Relaxed structures: PtSn

One point defect at a time was put into PtSn: Sn vacancy; Pt vacancy. The perfect cell has 32 atoms. Its lattice was held, and the atoms relaxed.

A neutral Sn vacancy in PtSn (P63/mmc), 32-atom cell, relaxed in r2SCAN (VASP):
{"group": "P-6m2", "cell": {"a": 8.282, "c": 10.964}, "sites": [["Pt", "2i", "2/3", "1/3", 0.1255], ["Pt", "2i", "2/3", "1/3", 0.3739], ["Pt", "6n", 0.1656, 0.3313, 0.3751], ["Pt", "6n", 0.1716, 0.3431, 0.124], ["Sn", "1b", 0, 0, 0.5], ["Sn", "2h", "1/3", "2/3", 0.2536], ["Sn", "3j", 0.5008, 0.0016, 0], ["Sn", "3k", 0.5009, 0.0018, 0.5], ["Sn", "6n", 0.3282, 0.1641, 0.2438]]}

A neutral Sn vacancy in PtSn (P63/mmc), 32-atom cell, relaxed in PBEsol (VASP):
{"group": "P-6m2", "cell": {"a": 8.249, "c": 10.881}, "sites": [["Pt", "2i", "2/3", "1/3", 0.1255], ["Pt", "2i", "2/3", "1/3", 0.3739], ["Pt", "6n", 0.1657, 0.3313, 0.375], ["Pt", "6n", 0.1712, 0.3424, 0.1238], ["Sn", "1b", 0, 0, 0.5], ["Sn", "2h", "1/3", "2/3", 0.2532], ["Sn", "3j", 0.5008, 0.0016, 0], ["Sn", "3k", 0.5008, 0.0017, 0.5], ["Sn", "6n", 0.3282, 0.1641, 0.2439]]}

A neutral Pt vacancy in PtSn (P63/mmc), 32-atom cell, relaxed in r2SCAN (VASP):
{"group": "P-3m1", "cell": {"a": 8.282, "c": 10.964}, "sites": [["Pt", "1b", 0, 0, 0.5], ["Pt", "2c", 0, 0, 0.2424], ["Pt", "3e", 0, 0.5, 0], ["Pt", "3f", 0, 0.5, 0.5], ["Pt", "6i", 0.001, 0.5005, 0.7497], ["Sn", "2d", "1/3", "2/3", 0.1264], ["Sn", "2d", "1/3", "2/3", 0.6269], ["Sn", "6i", 0.1637, 0.3275, 0.8766], ["Sn", "6i", 0.1654, 0.3307, 0.3745]]}

A neutral Pt vacancy in PtSn (P63/mmc), 32-atom cell, relaxed in PBEsol (VASP):
{"group": "P-3m1", "cell": {"a": 8.249, "c": 10.881}, "sites": [["Pt", "1b", 0, 0, 0.5], ["Pt", "2c", 0, 0, 0.2431], ["Pt", "3e", 0, 0.5, 0], ["Pt", "3f", 0, 0.5, 0.5], ["Pt", "6i", 0.0013, 0.5006, 0.7499], ["Sn", "2d", "1/3", "2/3", 0.1262], ["Sn", "2d", "1/3", "2/3", 0.6268], ["Sn", "6i", 0.1633, 0.3265, 0.8772], ["Sn", "6i", 0.1655, 0.331, 0.3744]]}
